Relaxed structures: InGa3P3As

Films of InGa3P3As with (11-20) faces were cut to different thicknesses. Each has the bulk's composition, and bare surfaces. Indices refer to the conventional cell of the ordered crystal (R3m). The in-plane lattice was held at the bulk's, and all atoms relaxed.

InGa3P3As (R3m), relaxed in HSE06:
{"group": "R3m", "cell": {"a": 3.97, "c": 39.198}, "sites": [["As", "3a", 0, 0, 0.942], ["Ga", "3a", 0, 0, 0.0043], ["Ga", "3a", 0, 0, 0.4968], ["Ga", "3a", 0, 0, 0.7505], ["In", "3a", 0, 0, 0.2475], ["P", "3a", 0, 0, 0.1826], ["P", "3a", 0, 0, 0.4363], ["P", "3a", 0, 0, 0.69]]}

InGa3P3As (R3m), relaxed in r2SCAN+D4:
{"group": "R3m", "cell": {"a": 3.946, "c": 39.016}, "sites": [["As", "3a", 0, 0, 0.0577], ["Ga", "3a", 0, 0, 0.2495], ["Ga", "3a", 0, 0, 0.5034], ["Ga", "3a", 0, 0, 0.9955], ["In", "3a", 0, 0, 0.7526], ["P", "3a", 0, 0, 0.3099], ["P", "3a", 0, 0, 0.5638], ["P", "3a", 0, 0, 0.8176]]}

The (11-20) surface of InGa3P3As (R3m), 4.0 Å film, relaxed in HSE06:
16
Lattice="13.2673 -0.001 0 -1.1871 6.7721 0 0 0 14.9755" pbc="T T F"
As 1.577 3.654 6.004
P 8.994 0.223 6.411
P 5.487 1.824 6.372
P 11.342 5.39 6.404
Ga -0.588 3.614 7.121
In 3.087 1.875 7.168
Ga 9.169 5.298 7.232
Ga 6.825 0.126 7.252
Ga 9.763 1.912 7.743
Ga 6.232 3.512 7.723
In 2.494 5.261 7.808
Ga 0.005 0.228 7.854
P 11.936 2.004 8.572
P 8.4 3.609 8.565
P 4.894 5.21 8.603
As 2.171 0.268 8.972

The (11-20) surface of InGa3P3As (R3m), 4.0 Å film, relaxed in PBEsol:
16
Lattice="13.2107 -0.0001 0 -1.1816 6.7407 0 0 0 14.9755" pbc="T T F"
As 1.564 3.629 5.993
P 8.955 0.223 6.4
P 5.465 1.811 6.363
P 11.293 5.363 6.393
Ga -0.584 3.599 7.133
In 3.075 1.873 7.19
Ga 9.133 5.28 7.243
Ga 6.8 0.129 7.265
Ga 9.724 1.91 7.733
Ga 6.209 3.499 7.71
Ga 0.007 0.228 7.842
In 2.484 5.244 7.785
P 11.884 1.993 8.583
P 8.364 3.593 8.575
P 4.874 5.181 8.612
As 2.154 0.259 8.983

The (11-20) surface of InGa3P3As (R3m), 4.0 Å film, relaxed in r2SCAN:
16
Lattice="13.25 0.0001 0 -1.1851 6.7602 0 0 0 14.9755" pbc="T T F"
As 1.567 3.649 5.999
P 8.984 0.222 6.421
P 5.485 1.814 6.38
P 11.328 5.386 6.413
Ga -0.588 3.61 7.118
In 3.079 1.875 7.171
Ga 9.161 5.292 7.236
Ga 6.821 0.123 7.257
Ga 9.753 1.912 7.739
Ga 6.228 3.503 7.719
In 2.487 5.255 7.804
Ga 0.004 0.23 7.858
P 11.92 2.006 8.562
P 8.391 3.602 8.554
P 4.893 5.194 8.595
As 2.159 0.269 8.977

The (11-20) surface of InGa3P3As (R3m), 4.0 Å film, relaxed in r2SCAN+D4:
16
Lattice="13.2017 0.0011 0 -1.1803 6.7327 0 0 0 14.9755" pbc="T T F"
As 1.562 3.634 5.99
P 8.952 0.224 6.411
P 5.465 1.81 6.37
P 11.288 5.367 6.404
Ga -0.586 3.594 7.115
In 3.067 1.863 7.17
Ga 9.127 5.271 7.234
Ga 6.795 0.122 7.254
Ga 9.718 1.905 7.741
Ga 6.205 3.489 7.722
In 2.476 5.229 7.806
Ga 0.004 0.227 7.861
P 11.878 2.001 8.572
P 8.362 3.59 8.565
P 4.875 5.177 8.606
As 2.152 0.267 8.985

The (11-20) surface of InGa3P3As (R3m), 5.9 Å film, relaxed in HSE06:
24
Lattice="13.2673 -0.001 0 -1.1871 6.7721 0 0 0 16.951" pbc="T T F"
As 1.644 3.886 6.033
P 9.091 0.401 6.383
P 5.645 2.104 6.352
P 11.382 5.486 6.365
In 3.15 1.87 6.657
Ga 6.835 0.178 6.915
Ga -0.626 3.571 6.855
Ga 9.136 5.261 6.912
As 2.182 0.27 8.475
Ga 9.584 1.525 8.475
P 11.947 1.964 8.475
Ga 6.059 3.181 8.475
P 8.413 3.635 8.475
In 2.338 4.821 8.475
P 4.891 5.309 8.475
Ga 11.838 6.569 8.475
Ga 6.835 0.178 10.036
Ga 9.136 5.261 10.039
Ga -0.626 3.571 10.096
In 3.15 1.87 10.294
P 9.091 0.401 10.568
P 5.645 2.104 10.599
P 11.382 5.486 10.586
As 1.644 3.886 10.918

The (11-20) surface of InGa3P3As (R3m), 5.9 Å film, relaxed in PBEsol:
24
Lattice="13.2107 -0.0001 0 -1.1816 6.7407 0 0 0 16.951" pbc="T T F"
As 1.632 3.88 6.031
P 5.633 2.104 6.348
P 9.058 0.408 6.379
P 11.338 5.468 6.357
In 3.14 1.869 6.675
Ga 6.81 0.182 6.934
Ga -0.625 3.556 6.873
Ga 9.101 5.244 6.929
As 2.16 0.257 8.475
Ga 9.535 1.506 8.475
P 11.89 1.943 8.475
Ga 6.032 3.153 8.475
P 8.376 3.613 8.475
In 2.322 4.776 8.475
P 4.869 5.273 8.475
Ga 11.769 6.518 8.475
Ga 6.81 0.182 10.017
Ga 9.101 5.244 10.022
Ga -0.625 3.556 10.078
In 3.14 1.869 10.276
P 9.058 0.408 10.572
P 5.633 2.104 10.603
P 11.338 5.468 10.594
As 1.632 3.88 10.92

The (11-20) surface of InGa3P3As (R3m), 5.9 Å film, relaxed in r2SCAN:
24
Lattice="13.25 0.0001 0 -1.1851 6.7602 0 0 0 16.951" pbc="T T F"
As 1.633 3.879 6.03
P 9.082 0.4 6.387
P 5.645 2.101 6.354
P 11.365 5.477 6.368
In 3.145 1.863 6.653
Ga 6.831 0.182 6.919
Ga 12.621 3.566 6.856
Ga 9.126 5.255 6.916
As 2.172 0.267 8.475
Ga 9.573 1.525 8.475
P 11.931 1.962 8.475
Ga 6.055 3.177 8.475
P 8.404 3.631 8.475
In 2.332 4.805 8.475
P 4.89 5.301 8.475
Ga 11.819 6.557 8.475
Ga 6.831 0.182 10.032
Ga 9.126 5.255 10.035
Ga 12.621 3.566 10.095
In 3.145 1.863 10.298
P 9.082 0.4 10.564
P 5.645 2.101 10.597
P 11.365 5.477 10.583
As 1.633 3.879 10.921

The (11-20) surface of InGa3P3As (R3m), 5.9 Å film, relaxed in r2SCAN+D4:
24
Lattice="13.2017 0.0011 0 -1.1803 6.7327 0 0 0 16.951" pbc="T T F"
As 1.628 3.867 6.027
P 9.051 0.403 6.385
P 5.627 2.099 6.353
P 11.326 5.459 6.366
In 3.133 1.853 6.65
Ga 6.806 0.181 6.918
Ga 12.575 3.549 6.855
Ga 9.092 5.232 6.916
As 2.164 0.266 8.475
Ga 9.537 1.517 8.475
P 11.888 1.954 8.475
Ga 6.031 3.163 8.475
P 8.373 3.616 8.475
In 2.322 4.779 8.475
P 4.871 5.28 8.475
Ga 11.774 6.528 8.475
Ga 6.806 0.181 10.033
Ga 9.092 5.232 10.035
Ga 12.575 3.549 10.096
In 3.133 1.853 10.301
P 9.051 0.403 10.566
P 5.627 2.099 10.598
P 11.326 5.459 10.585
As 1.628 3.867 10.924

The (11-20) surface of InGa3P3As (R3m), 7.9 Å film, relaxed in HSE06:
32
Lattice="13.2673 -0.001 0 -1.1871 6.7721 0 0 0 18.9265" pbc="T T F"
As 1.609 3.855 5.893
P 9.103 0.404 6.399
P 5.662 2.114 6.368
P 11.374 5.484 6.402
In 3.161 1.945 6.721
Ga -0.595 3.604 6.931
Ga 6.873 0.226 7.028
Ga 9.149 5.301 7.05
In 2.4 4.94 8.189
Ga 9.618 1.598 8.387
Ga 6.079 3.257 8.406
Ga 11.894 6.657 8.396
As 2.226 0.338 8.509
P 11.966 2.015 8.514
P 4.917 5.364 8.508
P 8.43 3.681 8.562
P 9.024 0.295 10.365
P 5.51 1.978 10.419
As 1.633 3.724 10.418
P 11.372 5.401 10.413
Ga 12.488 3.271 10.53
Ga 9.025 4.984 10.54
Ga 5.486 6.643 10.521
In 2.994 1.554 10.738
Ga 9.742 1.915 11.876
Ga 6.28 3.612 11.899
Ga -0.001 0.218 11.996
In 2.567 5.331 12.205
P 11.968 2.098 12.525
P 8.51 3.79 12.528
P 5.069 5.5 12.558
As 2.203 0.469 13.034

The (11-20) surface of InGa3P3As (R3m), 7.9 Å film, relaxed in PBEsol:
32
Lattice="13.2107 -0.0001 0 -1.1816 6.7407 0 0 0 18.9265" pbc="T T F"
As 1.594 3.843 5.883
P 9.071 0.41 6.402
P 5.651 2.115 6.376
P 11.329 5.464 6.407
In 3.151 1.95 6.748
Ga -0.588 3.589 6.952
Ga 6.851 0.232 7.054
Ga 9.112 5.281 7.077
In 2.387 4.91 8.179
Ga 9.575 1.586 8.395
Ga 6.05 3.235 8.42
Ga 11.836 6.617 8.407
As 2.21 0.335 8.523
P 11.913 1.998 8.518
P 4.895 5.332 8.511
P 8.392 3.657 8.572
P 8.983 0.287 10.355
P 5.486 1.962 10.415
As 1.619 3.705 10.404
P 11.322 5.369 10.409
Ga 12.427 3.247 10.52
Ga 8.984 4.956 10.531
Ga 5.46 6.605 10.506
In 2.978 1.539 10.748
Ga 9.703 1.911 11.849
Ga 6.26 3.602 11.873
Ga 0.003 0.219 11.975
In 2.56 5.321 12.178
P 11.92 2.094 12.519
P 8.48 3.78 12.524
P 5.06 5.486 12.551
As 2.184 0.472 13.043

The (11-20) surface of InGa3P3As (R3m), 7.9 Å film, relaxed in r2SCAN:
32
Lattice="13.25 0.0001 0 -1.1851 6.7602 0 0 0 18.9265" pbc="T T F"
As 1.595 3.848 5.887
P 9.095 0.405 6.409
P 5.664 2.113 6.378
P 11.359 5.476 6.412
In 3.156 1.943 6.718
Ga -0.598 3.596 6.93
Ga 6.869 0.227 7.031
Ga 9.139 5.293 7.055
In 2.394 4.926 8.186
Ga 9.607 1.597 8.394
Ga 6.075 3.252 8.413
Ga 11.878 6.647 8.403
As 2.218 0.337 8.508
P 11.95 2.012 8.51
P 4.914 5.355 8.504
P 8.421 3.675 8.559
P 9.014 0.295 10.367
P 5.507 1.975 10.423
As 1.626 3.717 10.419
P 11.357 5.392 10.416
Ga 12.47 3.266 10.523
Ga 9.015 4.977 10.533
Ga 5.482 6.632 10.513
In 2.987 1.546 10.741
Ga 9.731 1.913 11.872
Ga 6.277 3.607 11.895
Ga -0.005 0.216 11.997
In 2.563 5.323 12.209
P 11.952 2.096 12.515
P 8.502 3.785 12.517
P 5.072 5.493 12.549
As 2.188 0.468 13.039

The (11-20) surface of InGa3P3As (R3m), 7.9 Å film, relaxed in r2SCAN+D4:
32
Lattice="13.2017 0.0011 0 -1.1803 6.7327 0 0 0 18.9265" pbc="T T F"
As 1.589 3.834 5.884
P 9.064 0.407 6.408
P 5.646 2.11 6.378
P 11.319 5.457 6.412
In 3.144 1.933 6.72
Ga -0.595 3.579 6.933
Ga 6.845 0.228 7.034
Ga 9.105 5.271 7.059
In 2.386 4.903 8.183
Ga 9.571 1.59 8.395
Ga 6.051 3.238 8.416
Ga 11.834 6.618 8.405
As 2.21 0.336 8.513
P 11.906 2.004 8.514
P 4.896 5.334 8.507
P 8.39 3.661 8.565
P 8.981 0.294 10.362
P 5.486 1.968 10.419
As 1.62 3.703 10.413
P 11.316 5.37 10.412
Ga 12.424 3.252 10.522
Ga 8.981 4.956 10.532
Ga 5.461 6.605 10.511
In 2.976 1.536 10.744
Ga 9.696 1.905 11.868
Ga 6.255 3.594 11.892
Ga -0.005 0.213 11.993
In 2.554 5.299 12.206
P 11.909 2.091 12.515
P 8.474 3.774 12.519
P 5.056 5.477 12.549
As 2.179 0.467 13.042

The (11-20) surface of InGa3P3As (R3m), 9.9 Å film, relaxed in HSE06:
40
Lattice="13.2673 -0.001 0 -1.1871 6.7721 0 0 0 20.902" pbc="T T F"
As 1.612 3.914 5.891
P 9.123 0.438 6.439
P 5.694 2.157 6.381
P 11.379 5.502 6.411
In 3.183 1.991 6.612
Ga -0.591 3.618 6.921
Ga 6.887 0.257 7.024
Ga 9.159 5.317 7.042
In 2.406 4.95 8.224
As 2.212 0.343 8.328
Ga 6.096 3.271 8.45
Ga 11.884 6.656 8.431
Ga 9.616 1.599 8.463
P 11.965 2.017 8.506
P 8.437 3.689 8.541
P 4.928 5.377 8.495
P 9.049 0.346 10.451
In 3.049 1.578 10.451
P 5.561 2.039 10.451
Ga 12.516 3.304 10.451
As 1.662 3.766 10.451
Ga 9.024 5.005 10.451
P 11.377 5.436 10.451
Ga 5.493 6.677 10.451
Ga 9.616 1.599 12.439
P 11.965 2.017 12.396
P 8.437 3.689 12.361
P 4.928 5.377 12.407
Ga 6.096 3.271 12.452
Ga 11.884 6.656 12.471
As 2.212 0.343 12.574
In 2.406 4.95 12.678
Ga 6.887 0.257 13.878
Ga 9.159 5.317 13.86
Ga -0.591 3.618 13.981
In 3.183 1.991 14.29
P 9.123 0.438 14.463
P 5.694 2.157 14.521
P 11.379 5.502 14.491
As 1.612 3.914 15.011

The (11-20) surface of InGa3P3As (R3m), 9.9 Å film, relaxed in PBEsol:
40
Lattice="13.2107 -0.0001 0 -1.1816 6.7407 0 0 0 20.902" pbc="T T F"
As 1.596 3.911 5.892
P 9.092 0.444 6.448
P 5.686 2.157 6.391
P 11.336 5.482 6.419
In 3.176 2.003 6.637
Ga -0.585 3.604 6.95
Ga 6.865 0.261 7.058
Ga 9.126 5.301 7.075
In 2.392 4.921 8.228
As 2.193 0.343 8.33
Ga 11.825 6.616 8.445
Ga 9.57 1.587 8.476
P 11.91 1.999 8.516
Ga 6.07 3.249 8.464
P 4.907 5.343 8.505
P 8.399 3.666 8.552
P 9.008 0.339 10.451
In 3.038 1.565 10.451
P 5.54 2.024 10.451
Ga 12.457 3.283 10.451
As 1.648 3.748 10.451
Ga 8.985 4.98 10.451
P 11.327 5.403 10.451
Ga 5.467 6.64 10.451
P 8.399 3.666 12.35
Ga 9.57 1.587 12.426
P 11.91 1.999 12.386
Ga 6.07 3.249 12.438
P 4.907 5.343 12.397
Ga 11.825 6.616 12.457
As 2.193 0.343 12.572
In 2.392 4.921 12.674
Ga 6.865 0.261 13.844
Ga 9.126 5.301 13.827
Ga -0.585 3.604 13.951
In 3.176 2.003 14.265
P 9.092 0.444 14.454
P 5.686 2.157 14.511
P 11.336 5.482 14.483
As 1.596 3.911 15.01

The (11-20) surface of InGa3P3As (R3m), 9.9 Å film, relaxed in r2SCAN:
40
Lattice="13.25 0.0001 0 -1.1851 6.7602 0 0 0 20.902" pbc="T T F"
As 1.598 3.909 5.888
P 9.114 0.437 6.449
P 5.696 2.156 6.39
P 11.362 5.492 6.419
In 3.179 1.991 6.609
Ga -0.594 3.612 6.925
Ga 6.884 0.259 7.032
Ga 9.149 5.31 7.051
In 2.4 4.938 8.223
As 2.202 0.343 8.326
Ga 11.867 6.645 8.437
Ga 9.605 1.598 8.469
P 11.949 2.014 8.508
Ga 6.092 3.266 8.456
P 8.428 3.683 8.544
P 4.926 5.368 8.496
P 9.039 0.345 10.451
In 3.045 1.572 10.451
P 5.558 2.035 10.451
Ga 12.498 3.298 10.451
As 1.654 3.759 10.451
Ga 9.015 4.996 10.451
P 11.362 5.425 10.451
Ga 5.489 6.665 10.451
Ga 9.605 1.598 12.433
P 11.949 2.014 12.394
Ga 6.092 3.266 12.446
P 8.428 3.683 12.358
P 4.926 5.368 12.406
Ga 11.867 6.645 12.465
As 2.202 0.343 12.576
In 2.4 4.938 12.679
Ga 6.884 0.259 13.87
Ga 9.149 5.31 13.851
Ga -0.594 3.612 13.977
In 3.179 1.991 14.293
P 9.114 0.437 14.453
P 5.696 2.156 14.512
P 11.362 5.492 14.483
As 1.598 3.909 15.014

The (11-20) surface of InGa3P3As (R3m), 9.9 Å film, relaxed in r2SCAN+D4:
40
Lattice="13.2017 0.0011 0 -1.1803 6.7327 0 0 0 20.902" pbc="T T F"
As 1.591 3.896 5.889
P 5.678 2.153 6.395
P 11.323 5.473 6.424
P 9.084 0.441 6.454
In 3.167 1.982 6.613
Ga -0.591 3.594 6.932
Ga 6.859 0.259 7.039
Ga 9.115 5.288 7.058
In 2.391 4.915 8.226
As 2.193 0.342 8.331
Ga 11.822 6.616 8.443
Ga 9.569 1.591 8.476
P 11.905 2.006 8.515
Ga 6.07 3.253 8.463
P 4.908 5.347 8.502
P 8.397 3.668 8.551
P 9.006 0.343 10.451
In 3.035 1.563 10.451
P 5.538 2.026 10.451
Ga 12.453 3.284 10.451
As 1.648 3.744 10.451
Ga 8.982 4.976 10.451
P 11.321 5.403 10.451
Ga 5.469 6.637 10.451
Ga 9.569 1.591 12.426
P 11.905 2.006 12.387
Ga 6.07 3.253 12.439
P 8.397 3.668 12.351
P 4.908 5.347 12.4
Ga 11.822 6.616 12.459
As 2.193 0.342 12.571
In 2.391 4.915 12.676
Ga 9.115 5.288 13.844
Ga 6.859 0.259 13.863
Ga -0.591 3.594 13.97
In 3.167 1.982 14.289
P 9.084 0.441 14.448
P 5.678 2.153 14.507
P 11.323 5.473 14.478
As 1.591 3.896 15.013
